Tetragonal Zn2SiO4 from first principles

Zn2SiO4 was derived from Cu2SiO4 (I-42m) by replacing Cu by Zn.

VASP relaxed the cell in LDA, with PBE PAW potentials (O, Si, Zn), a 520 eV cutoff, Gaussian smearing of 0.1 eV. That geometry also served for SCAN (VASP). A copy was also relaxed with the machine-learned potential PET-OMat-S.

Computing times, on virtual CPUs of a shared server
Method | k-points | One run
LDA (VASP) | 10×10×10 | 2.9 min on 1 CPU
SCAN (VASP) | 10×10×10 | 6.1 min on 6 CPUs
PET-OMat-S | n/a | under 1 s on 1 CPU
One run is the wall time to compute the 7-atom cell from scratch, at fixed geometry with those k-points, plus any analysis of its bands, orbitals and charges, which differs between methods.

The cell's proportions changed by 46% as it relaxed.

The crystal is tetragonal (I-42m). Its primitive cell in POSCAR format:
Zn2SiO4
1.0
-2.331 2.331 3.8426
2.331 -2.331 3.8426
2.331 2.331 -3.8426
O Si Zn
4 1 2
Direct
0.4185 0.4185 0.5937
0.5815 0.1752 0
0.1752 0.5815 0
0.8248 0.8248 0.4063
0.5 0.5 0
0.25 0.75 0.5
0.75 0.25 0.5

Zn has 4 O at 1.95 Å; Si has 4 O at 1.63 Å.

Property | Method and value
Band gap (eV) | LDA gives 2.72, SCAN gives 3.30
Formation energy (eV/atom) | LDA gives −2.330
Volume per atom (Å³) | LDA gives 11.93, PET-OMat-S gives 12.83
Bulk modulus (GPa) | PET-OMat-S gives 100
Harmonic-mean electron mass (m_e) | LDA gives 0.359
Harmonic-mean hole mass (m_e) | LDA gives 1.68

In LDA the gap is indirect; the valence edge is mainly O p and Zn d; the conduction edge is mainly Zn s and O s.

A sample of this composition has been made, with a cell that fits I-42d (Marumo et al., 1971).

At 0 K, PET-OMat-S finds no imaginary vibration in a supercell of 56 atoms.